Computed properties of V2WMoS8 (P-6m2)

The starting structure is that of MoS2 (P6_3/mmc), with 1/2 of the Mo replaced by V and 1/4 of the Mo replaced by W in one ordered arrangement.

PBE+D3(BJ): plane-wave DFT, gave the structure
HSE06: hybrid DFT, at the PBE+D3(BJ) geometry

Computing times, on virtual CPUs of a shared Intel Xeon (Granite Rapids) server
Method | k-points | One run
PBE+D3(BJ) | 12×12×2 | 1.7 min on 4 CPUs
HSE06 | 7×7×1 | 2.8 min on 4 CPUs
One run is the wall time to compute the 12-atom cell from scratch, at fixed geometry with those k-points, plus any analysis of its bands, orbitals and charges, which differs between methods.

The density of states is a broadened average over interpolated bands, and can be 20% or more from the value at the Fermi level itself. The formation energy's elemental references include the S8 molecule. Bulk V2WMoS8 was computed with parallel spins. At its relaxed geometry under PBE+D3(BJ), the lower of two antiparallel starts ends within 15 meV per magnetic atom, so the true order is left open.

data_V2WMoS8
_symmetry_space_group_name_H-M 'P-6m2'
_symmetry_Int_Tables_number 187
_cell_length_a 3.146
_cell_length_b 3.146
_cell_length_c 23.672
_cell_angle_alpha 90
_cell_angle_beta 90
_cell_angle_gamma 120
loop_
_atom_site_label
_atom_site_fract_x
_atom_site_fract_y
_atom_site_fract_z
S1 0.6667 0.3333 0.1871
S2 0.3333 0.6667 0.0661
S3 0.6667 0.3333 0.312
S4 0.3333 0.6667 0.4334
V1 0.3333 0.6667 0.2495
Mo1 0.6667 0.3333 0
W1 0.6667 0.3333 0.5

Property | PBE+D3(BJ) | HSE06
Formation energy (eV/atom) | −0.996 | n/a
Spin moment per atom (μB) | 0.12 | 0.17
Volume per atom (Å³) | 16.91 | n/a
Density of states within 0.4 eV of E_F (states/eV per atom) | 0.30 | n/a

It has no band gap in PBE+D3(BJ), and the states at the Fermi level are mainly V d.